Orthorhombic CoAg2CuSn2 from first principles

CoAg2CuSn2 was derived from NiAu2CuSn2 (Immm; itself made from CuAuSn by substitution) by replacing Au by Ag, then replacing Ni by Co.

The geometry is from PBEsol (VASP, 500 eV cutoff) under symmetry constraints. Single-point runs followed with r2SCAN (VASP) and MS-PBEl (VASP). Values from the machine-learned potential SevenNet-l3i5 follow a separate relaxation.

Computing times, on virtual CPUs of a shared Intel Xeon server
Method | k-points | One run
PBEsol (VASP) | 10×10×10 | 4.9 min on 8 CPUs
r2SCAN (VASP) | 10×10×10 | 10 min on 16 CPUs
MS-PBEl (VASP) | 10×10×10 | 13 min on 16 CPUs
SevenNet-l3i5 | n/a | under 1 s on 1 CPU
One run is the wall time to compute the 6-atom cell from scratch, at fixed geometry with those k-points, plus any analysis of its bands, orbitals and charges, which differs between methods.

MS-PBEl is a meta-GGA “made simple”, meant for molecules on metals. The density of states is a broadened average over interpolated bands, and can be 20% or more from the value at the Fermi level itself. Bulk CoAg2CuSn2 was computed with parallel spins. At its relaxed geometry under PBEsol, one antiparallel start ends about 20 meV per magnetic atom lower, so the moment, gap and stability given are not the ground state's.

The crystal is orthorhombic (Immm). Its primitive cell in extended XYZ format, in Å:
6
Lattice="0 -3.8707 0 -4.1974 0 0 2.0987 -1.9353 -6.3797" pbc="T T T"
Co -2.099 0 0
Cu 0 -1.935 0
Sn 0 -3.871 -4.574
Sn -2.099 -1.935 -1.805
Ag 0 -3.871 -1.775
Ag -2.099 -1.935 -4.604

Property | PBEsol | SevenNet-l3i5 | r2SCAN | MS-PBEl
Formation energy (eV/atom) | 0.089 | 0.113 | n/a | n/a
Spin moment per atom (μB) | 0.13 | n/a | 0.20 | 0.21
Volume per atom (Å³) | 17.27 | 18.39 | n/a | n/a
Density of states at E_F (states/eV per atom) | 0.64 | n/a | 0.52 | 0.52

It has no band gap in PBEsol.

At 0 K, SevenNet-l3i5 finds almost no stiffness against one strain. In PBEsol it is unstable against its elements.